Relaxed structures: Ca4Zn

In Ca4Zn, a fraction x of the Ca atoms was replaced by La. Every composition used one cell of 10 atoms with 8 of these sites, and the atoms and the lattice relaxed.

Ca4Zn (I4/mmm), relaxed in r2SCAN (our DFT code):
{"group": "I4/mmm", "cell": {"a": 3.77, "c": 24.78}, "sites": [["Ca", "4e", 0, 0, 0.1907], ["Ca", "4e", 0, 0, 0.4293], ["Zn", "2a", 0, 0, 0]]}

Ca4Zn (started in I4/mmm), relaxed in vdW-DF3-opt1 (Quantum ESPRESSO):
{"group": "Fmmm", "cell": {"a": 5.222, "b": 5.222, "c": 24.041}, "sites": [["Ca", "8i", 0, 0, 0.1909], ["Ca", "8i", 0, 0, 0.4284], ["Zn", "4a", 0, 0, 0]]}

Ca4Zn (I4/mmm), relaxed in r2SCAN+SOC (our DFT code):
{"group": "I4/mmm", "cell": {"a": 3.769, "c": 24.81}, "sites": [["Ca", "4e", 0, 0, 0.1907], ["Ca", "4e", 0, 0, 0.4293], ["Zn", "2a", 0, 0, 0]]}

Ca4Zn (started in I4/mmm), relaxed in HSE06 (our DFT code):
{"group": "Fmmm", "cell": {"a": 5.405, "b": 5.406, "c": 24.775}, "sites": [["Ca", "8i", 0, 0, 0.1912], ["Ca", "8i", 0, 0, 0.4276], ["Zn", "4a", 0, 0, 0]]}

Ca4Zn (I4/mmm), relaxed in optB88-vdW (CP2K):
{"group": "I4/mmm", "cell": {"a": 3.769, "c": 24.634}, "sites": [["Ca", "4e", 0, 0, 0.1907], ["Ca", "4e", 0, 0, 0.4285], ["Zn", "2a", 0, 0, 0]]}

Ca7LaZn2 (Amm2), relaxed in PBEsol (our DFT code):
{"group": "Amm2", "cell": {"a": 5.188, "b": 5.203, "c": 24.55}, "sites": [["Ca", "2a", 0, 0, 0.1915], ["Ca", "2a", 0, 0, 0.4285], ["Ca", "2a", 0, 0, 0.5719], ["Ca", "2b", 0.5, 0, 0.0703], ["Ca", "2b", 0.5, 0, 0.3096], ["Ca", "2b", 0.5, 0, 0.6919], ["Ca", "2b", 0.5, 0, 0.9275], ["La", "2a", 0, 0, 0.8079], ["Zn", "2a", 0, 0, 0.9995], ["Zn", "2b", 0.5, 0, 0.5014]]}

Ca2La2Zn (Cmcm), relaxed in PBEsol (our DFT code):
{"group": "Cmcm", "cell": {"a": 5.31, "b": 23.152, "c": 5.188}, "sites": [["Ca", "4c", 0, 0.1719, 0.25], ["Ca", "4c", 0, 0.4419, 0.75], ["La", "4c", 0, 0.0468, 0.75], ["La", "4c", 0, 0.3219, 0.25], ["Zn", "4c", 0, 0.2502, 0.75]]}

Ca2La2Zn (Cmcm), relaxed in vdW-DF3-opt1 (Quantum ESPRESSO):
{"group": "Cmcm", "cell": {"a": 5.289, "b": 23.098, "c": 5.197}, "sites": [["Ca", "4c", 0, 0.1723, 0.25], ["Ca", "4c", 0, 0.442, 0.75], ["La", "4c", 0, 0.0483, 0.75], ["La", "4c", 0, 0.3226, 0.25], ["Zn", "4c", 0, 0.2502, 0.75]]}

Ca2La2Zn (Cmcm), relaxed in r2SCAN+SOC (our DFT code):
{"group": "Cmcm", "cell": {"a": 5.414, "b": 23.966, "c": 5.247}, "sites": [["Ca", "4c", 0, 0.1718, 0.25], ["Ca", "4c", 0, 0.4407, 0.75], ["La", "4c", 0, 0.0431, 0.75], ["La", "4c", 0, 0.3184, 0.25], ["Zn", "4c", 0, 0.2508, 0.75]]}

Ca2La2Zn (Cmcm), relaxed in HSE06 (our DFT code):
{"group": "Cmcm", "cell": {"a": 5.458, "b": 23.934, "c": 5.331}, "sites": [["Ca", "4c", 0, 0.1702, 0.25], ["Ca", "4c", 0, 0.4408, 0.75], ["La", "4c", 0, 0.0435, 0.75], ["La", "4c", 0, 0.3183, 0.25], ["Zn", "4c", 0, 0.2507, 0.75]]}

Ca2La2Zn (Cmcm), relaxed in optB88-vdW (CP2K):
{"group": "Cmcm", "cell": {"a": 5.373, "b": 23.722, "c": 5.318}, "sites": [["Ca", "4c", 0, 0.173, 0.25], ["Ca", "4c", 0, 0.4416, 0.75], ["La", "4c", 0, 0.0516, 0.75], ["La", "4c", 0, 0.3227, 0.25], ["Zn", "4c", 0, 0.2502, 0.75]]}

CaLa7Zn2 (Amm2), relaxed in PBEsol (our DFT code):
{"group": "Amm2", "cell": {"a": 5.26, "b": 5.264, "c": 22.488}, "sites": [["Ca", "2a", 0, 0, 0.1951], ["La", "2a", 0, 0, 0.421], ["La", "2a", 0, 0, 0.5775], ["La", "2a", 0, 0, 0.8084], ["La", "2b", 0.5, 0, 0.0758], ["La", "2b", 0.5, 0, 0.3098], ["La", "2b", 0.5, 0, 0.6974], ["La", "2b", 0.5, 0, 0.918], ["Zn", "2a", 0, 0, 0.9983], ["Zn", "2b", 0.5, 0, 0.4988]]}

La4Zn (I4/mmm), relaxed in r2SCAN (our DFT code):
{"group": "I4/mmm", "cell": {"a": 3.791, "c": 22.928}, "sites": [["La", "4e", 0, 0, 0.1948], ["La", "4e", 0, 0, 0.422], ["Zn", "2a", 0, 0, 0]]}

La4Zn (I4/mmm), relaxed in PBEsol (our DFT code):
{"group": "I4/mmm", "cell": {"a": 3.696, "c": 22.297}, "sites": [["La", "4e", 0, 0, 0.1945], ["La", "4e", 0, 0, 0.42], ["Zn", "2a", 0, 0, 0]]}

La4Zn (I4/mmm), relaxed in vdW-DF3-opt1 (Quantum ESPRESSO):
{"group": "I4/mmm", "cell": {"a": 3.714, "c": 22.515}, "sites": [["La", "4e", 0, 0, 0.1943], ["La", "4e", 0, 0, 0.4203], ["Zn", "2a", 0, 0, 0]]}

La4Zn (I4/mmm), relaxed in r2SCAN+SOC (our DFT code):
{"group": "I4/mmm", "cell": {"a": 3.792, "c": 22.938}, "sites": [["La", "4e", 0, 0, 0.1947], ["La", "4e", 0, 0, 0.4221], ["Zn", "2a", 0, 0, 0]]}

La4Zn (I4/mmm), relaxed in HSE06 (our DFT code):
{"group": "I4/mmm", "cell": {"a": 3.815, "c": 23.42}, "sites": [["La", "4e", 0, 0, 0.1956], ["La", "4e", 0, 0, 0.4229], ["Zn", "2a", 0, 0, 0]]}
